Rb3BiS4 (I-43m)

Rb3BiS4 was modelled from Rb3SbS4 (I-43m) by replacing Sb by Bi.

How was it computed?
Our DFT code relaxed the cell in HSE06, with our DFT code's soft PAW datasets, plane waves to 420 eV, Gaussian smearing of 0.02 eV. A copy was also relaxed with r2SCAN (our DFT code) and the machine-learned potential MACE-MPA-0.

Computing times, on virtual CPUs of a shared AMD EPYC server
Method | k-points | One run
HSE06 (our DFT code) | 4×4×4 | 58 s on 2 CPUs
HSE06 (VASP) | 3×3×3 | not given
r2SCAN (our DFT code) | 4×4×4 | 26 s on 1 CPU
r2SCAN+D3(BJ)-ATM (our DFT code) | 4×4×4 | 17 s on 1 CPU
CAM-B3LYP (VASP) | 3×3×3 | not given
MACE-MPA-0 | n/a | under 1 s on 1 CPU
One run is the wall time to compute the 8-atom cell from scratch, at fixed geometry with those k-points, plus any analysis of its bands, orbitals and charges, which differs between methods. Semilocal runs correct the energies, forces and stresses of HSE06 (VASP) for a coarse k-mesh, and a single run's time leaves them out.

Spin-orbit coupling is left out of the properties listed below, though the crystal holds Bi. The formation energy's elemental references include the S8 molecule.

Where are the atoms?
data_Rb3BiS4
_symmetry_space_group_name_H-M 'I-43m'
_symmetry_Int_Tables_number 217
_cell_length_a 8.172
_cell_length_b 8.172
_cell_length_c 8.172
_cell_angle_alpha 90
_cell_angle_beta 90
_cell_angle_gamma 90
loop_
_atom_site_label
_atom_site_fract_x
_atom_site_fract_y
_atom_site_fract_z
S1 0.327 0.327 0.327
Rb1 0 0 0.5
Bi1 0 0 0

What is known of its stability?
At 0 K, HSE06 finds almost no stiffness against one strain, though r2SCAN+D3(BJ)-ATM in our DFT code finds no imaginary vibration at the zone centre.

What does the calculation predict?
Property | HSE06 | r2SCAN | MACE-MPA-0
Band gap (eV) | 2.54 | 1.62 | n/a
Formation energy (eV/atom) | −0.823 | −0.936 | −0.711
Volume per atom (Å³) | 34.11 | 33.17 | 36.08
Harmonic-mean electron mass (m_e) | n/a | 1.010 | n/a

In HSE06 the gap is nearly direct; the conduction edge is mainly S p and Bi s. CAM-B3LYP typically makes a semiconductor's gap 2.5 eV too wide. The hybrid CAM-B3LYP in the program VASP disagrees on the band gap, giving 5.27 eV. LDA in the program GPAW disagrees on the harmonic-mean electron mass, giving 0.516 m_e.